Relaxed structures: PdAs2

Films of PdAs2 with (001) faces were cut to different thicknesses. Each has the bulk's composition, and bare surfaces. The in-plane lattice was held at the bulk's, and all atoms relaxed.

The (001) surface of PdAs2 (C2/c), 5.3 Å film, relaxed in LDA (Quantum ESPRESSO):
6
Lattice="4.6431 0.0021 0 -0.539 4.6117 0 0 0 17.3865" pbc="T T F"
As 3.629 1.916 6.567
Pd 1.258 1.091 7.535
As 3.076 4.373 7.696
As 0.991 2.095 9.69
Pd 2.047 4.521 9.852
As 3.13 2.36 10.819

The (001) surface of PdAs2 (C2/c), 8.0 Å film, relaxed in LDA (Quantum ESPRESSO):
9
Lattice="4.6431 0.0021 0 -0.539 4.6117 0 0 0 20.0366" pbc="T T F"
As 3.468 1.639 6.851
Pd 1.212 0.867 7.646
As 3.456 3.843 8.089
As 0.685 2.614 9.171
Pd 2.018 4.403 10.018
As 3.891 1.58 10.866
As 1.12 0.351 11.948
Pd 3.364 3.327 12.39
As 1.108 2.555 13.185

The (001) surface of PdAs2 (C2/c), 10.6 Å film, relaxed in LDA (Quantum ESPRESSO):
12
Lattice="4.6431 0.0021 0 -0.539 4.6117 0 0 0 22.6867" pbc="T T F"
As 3.682 1.637 6.854
Pd 1.415 0.879 7.696
As 3.555 3.914 8.099
As 0.784 2.635 9.173
Pd 2.142 4.376 10.075
As 3.967 1.657 10.886
As 1.016 0.149 11.8
Pd 3.391 3.265 12.612
As 1.82 1.714 13.513
As 3.306 0.003 14.587
Pd 0.002 2.136 14.991
As 0.491 4.476 15.832

The (001) surface of PdAs2 (C2/c), 13.3 Å film, relaxed in LDA (Quantum ESPRESSO):
15
Lattice="4.6431 0.0021 0 -0.539 4.6117 0 0 0 25.3367" pbc="T T F"
As 3.577 1.572 6.86
Pd 1.288 0.845 7.663
As 3.499 3.842 8.107
As 0.712 2.571 9.193
Pd 2.068 4.324 10.044
As 3.921 1.56 10.906
As 0.984 0.065 11.808
Pd 3.432 3.146 12.668
As 1.775 1.612 13.529
As 3.482 0.12 14.431
Pd 0.153 1.965 15.293
As 1.509 3.718 16.143
As 3.365 2.45 17.23
Pd 1.472 0.832 17.674
As 3.825 0.107 18.477
